Relaxed structures: Cd3ZnSe3Te

In Cd3ZnSe3Te, every Cd atom was replaced by Mg, Hg or Pb. Each began in the structure of Cd3ZnSe3Te, and the atoms and the lattice relaxed within its symmetry.

Cd3ZnSe3Te (Pm), relaxed in r2SCAN:
{"group": "Pm", "cell": {"a": 7.078, "b": 4.337, "c": 7.493, "beta": 90.32}, "sites": [["Cd", "1a", 0.5062, 0, 0.3395], ["Cd", "1b", 0.0072, 0.5, 0.178], ["Cd", "1b", 0.4823, 0.5, 0.8296], ["Se", "1a", 0.3539, 0, 0.6631], ["Se", "1a", 0.883, 0, 0.3469], ["Se", "1b", 0.3828, 0.5, 0.1707], ["Te", "1b", 0.8818, 0.5, 0.8187], ["Zn", "1a", 0.0062, 0, 0.6535]]}

Cd3ZnSe3Te (Pm), relaxed in PBEsol:
{"group": "Pm", "cell": {"a": 7.019, "b": 4.301, "c": 7.427, "beta": 90.27}, "sites": [["Cd", "1a", 0.506, 0, 0.3394], ["Cd", "1b", 0.007, 0.5, 0.1777], ["Cd", "1b", 0.4829, 0.5, 0.8297], ["Se", "1a", 0.3545, 0, 0.6635], ["Se", "1a", 0.8826, 0, 0.3464], ["Se", "1b", 0.3826, 0.5, 0.1708], ["Te", "1b", 0.8818, 0.5, 0.819], ["Zn", "1a", 0.006, 0, 0.6536]]}

Mg3ZnSe3Te (Pm), relaxed in PBEsol:
{"group": "Pm", "cell": {"a": 6.862, "b": 4.25, "c": 7.338, "beta": 90.33}, "sites": [["Mg", "1a", 0.5058, 0, 0.3362], ["Mg", "1b", 0.0104, 0.5, 0.1838], ["Mg", "1b", 0.4706, 0.5, 0.831], ["Se", "1a", 0.3639, 0, 0.6606], ["Se", "1a", 0.8826, 0, 0.3399], ["Se", "1b", 0.3848, 0.5, 0.1719], ["Te", "1b", 0.8788, 0.5, 0.8234], ["Zn", "1a", 0.0066, 0, 0.6532]]}

Hg3ZnSe3Te (Pm), relaxed in PBEsol:
{"group": "Pm", "cell": {"a": 7.066, "b": 4.325, "c": 7.457, "beta": 90.31}, "sites": [["Hg", "1a", 0.5054, 0, 0.3419], ["Hg", "1b", 0.0048, 0.5, 0.1734], ["Hg", "1b", 0.4879, 0.5, 0.8313], ["Se", "1a", 0.3521, 0, 0.6662], ["Se", "1a", 0.8822, 0, 0.3471], ["Se", "1b", 0.3817, 0.5, 0.1719], ["Te", "1b", 0.883, 0.5, 0.8161], ["Zn", "1a", 0.0063, 0, 0.6521]]}

Pb3ZnSe3Te (Pm), unstable to distortion according to a learned potential, relaxed in PBEsol:
{"group": "Pm", "cell": {"a": 6.304, "b": 4.566, "c": 9.298, "beta": 91.16}, "sites": [["Pb", "1a", 0.4554, 0, 0.3523], ["Pb", "1b", 0.4205, 0.5, 0.8403], ["Pb", "1b", 0.9557, 0.5, 0.1792], ["Se", "1a", 0.4046, 0, 0.6594], ["Se", "1a", 0.9312, 0, 0.3754], ["Se", "1b", 0.413, 0.5, 0.1657], ["Te", "1b", 0.908, 0.5, 0.7805], ["Zn", "1a", 0.0151, 0, 0.6473]]}

Hg3ZnSe3Te (Pm), held on the lattice of Cd3ZnSe3Te, relaxed in r2SCAN:
{"group": "Pm", "cell": {"a": 7.078, "b": 4.337, "c": 7.493, "beta": 90.32}, "sites": [["Hg", "1a", 0.5062, 0, 0.3432], ["Hg", "1b", 0.0042, 0.5, 0.1715], ["Hg", "1b", 0.4876, 0.5, 0.8324], ["Se", "1a", 0.3511, 0, 0.6665], ["Se", "1a", 0.8832, 0, 0.3475], ["Se", "1b", 0.382, 0.5, 0.1725], ["Te", "1b", 0.8828, 0.5, 0.8151], ["Zn", "1a", 0.0063, 0, 0.6514]]}

Hg3ZnSe3Te (Pm), held on the lattice of Cd3ZnSe3Te, relaxed in PBEsol:
{"group": "Pm", "cell": {"a": 7.019, "b": 4.301, "c": 7.427, "beta": 90.27}, "sites": [["Hg", "1a", 0.5057, 0, 0.3427], ["Hg", "1b", 0.0045, 0.5, 0.1725], ["Hg", "1b", 0.4874, 0.5, 0.8319], ["Se", "1a", 0.3522, 0, 0.6665], ["Se", "1a", 0.8827, 0, 0.3468], ["Se", "1b", 0.382, 0.5, 0.1722], ["Te", "1b", 0.883, 0.5, 0.8157], ["Zn", "1a", 0.006, 0, 0.6517]]}
